Crystal record: CaSc2Ru (P4/mmm)

CaSc2Ru was derived from CaY2Ru (P4/mmm) by replacing Y by Sc.

Method
Structure relaxed by r2SCAN in our DFT code. Relaxed separately: the hybrid HSE06 (our DFT code), PBEsol (our DFT code) and the machine-learned potential PET-OMat-S.

Computing times, on virtual CPUs of a shared AMD EPYC server
Method | k-points | One run
r2SCAN (our DFT code) | 11×11×4 | 34 s on 1 CPU
PBEsol (our DFT code) | 11×11×4 | 26 s on 1 CPU
LAK (VASP) | 11×11×4 | not given
HSE06 (our DFT code) | 10×10×4 | 60 s on 4 CPUs
PET-OMat-S | n/a | under 1 s on 1 CPU
One run is the wall time to compute the 4-atom cell from scratch, at fixed geometry with those k-points, plus any analysis of its bands, orbitals and charges, which differs between methods.

Structure
data_CaSc2Ru
_symmetry_space_group_name_H-M 'P4/mmm'
_symmetry_Int_Tables_number 123
_cell_length_a 3.269
_cell_length_b 3.269
_cell_length_c 9.006
_cell_angle_alpha 90
_cell_angle_beta 90
_cell_angle_gamma 90
loop_
_atom_site_label
_atom_site_fract_x
_atom_site_fract_y
_atom_site_fract_z
Ca1 0 0 0
Sc1 0.5 0.5 0.3327
Ru1 0 0 0.5

Properties
Property | r2SCAN | HSE06 | PBEsol | PET-OMat-S
Formation energy (eV/atom) | −0.316 | −0.392 | −0.260 | −0.255
Volume per atom (Å³) | 24.06 | 24.11 | 23.18 | 24.02
Bulk modulus (GPa) | n/a | n/a | 58 | 54
Shear modulus (GPa) | n/a | n/a | 30 | 26
Debye temperature from elasticity (K) | n/a | n/a | 311 | 296
Highest TO phonon at Γ (cm⁻¹) | n/a | 302 | 282 | 272

It has no band gap in r2SCAN. It has none in HSE06 either.

Stability
At 0 K, PBEsol finds no imaginary vibration at the zone centre.